Crystal record: Pb3Cu2SSe4 (R3m)

Pb3Cu2SSe4 was modelled from Pb3Sn2SSe4 (R3m; itself made from PbSe by substitution) by replacing Sn by Cu.

Structure relaxed by r2SCAN in the program VASP. Relaxed separately: PBEsol (VASP) and the machine-learned potential PET-OMat-S.

Computing times, on virtual CPUs of a shared Intel Xeon server
Method | k-points | One run
r2SCAN (VASP) | 9×9×9 | 4.6 min on 16 CPUs
PBEsol (VASP) | 9×9×9 | 4.1 min on 4 CPUs
PET-OMat-S | n/a | under 1 s on 1 CPU
One run is the wall time to compute the 10-atom cell from scratch, at fixed geometry with those k-points, plus any analysis of its bands, orbitals and charges, which differs between methods.

A machine-learned potential finds that this structure, once disturbed, distorts and gains at least 46 meV per atom. The formation energy's elemental references include the S8 molecule. The density of states is a broadened average over interpolated bands, and can be 20% or more from the value at the Fermi level itself.

The crystal is trigonal (R3m). Its primitive cell in extended XYZ format, in Å:
10
Lattice="-2.0083 3.4784 0 2.0083 3.4784 0 2.0083 -1.1595 -16.3735" pbc="T T T"
S 2.008 3.478 -15.216
Se 0 2.319 -11.511
Se 0 4.638 -7.716
Se 2.008 3.478 -5.107
Se 0 2.319 -1.376
Cu 2.008 3.478 -0.025
Cu 0 2.319 -6.413
Pb 2.008 1.159 -13.5
Pb 2.008 3.478 -9.596
Pb 0 4.638 -3.221

Property | Method and value
Formation energy (eV/atom) | r2SCAN gives −0.352, PBEsol gives −0.276, PET-OMat-S gives −0.265
Volume per atom (Å³) | r2SCAN gives 22.88, PBEsol gives 22.01, PET-OMat-S gives 23.19
Density of states at E_F (states/eV per atom) | r2SCAN gives 0.45, PBEsol gives 0.44

It has no band gap in r2SCAN, and the states at the Fermi level are mainly Se p and Cu d.

At 0 K, PET-OMat-S finds it unstable, with imaginary vibration at the zone centre (down to 34i cm⁻¹).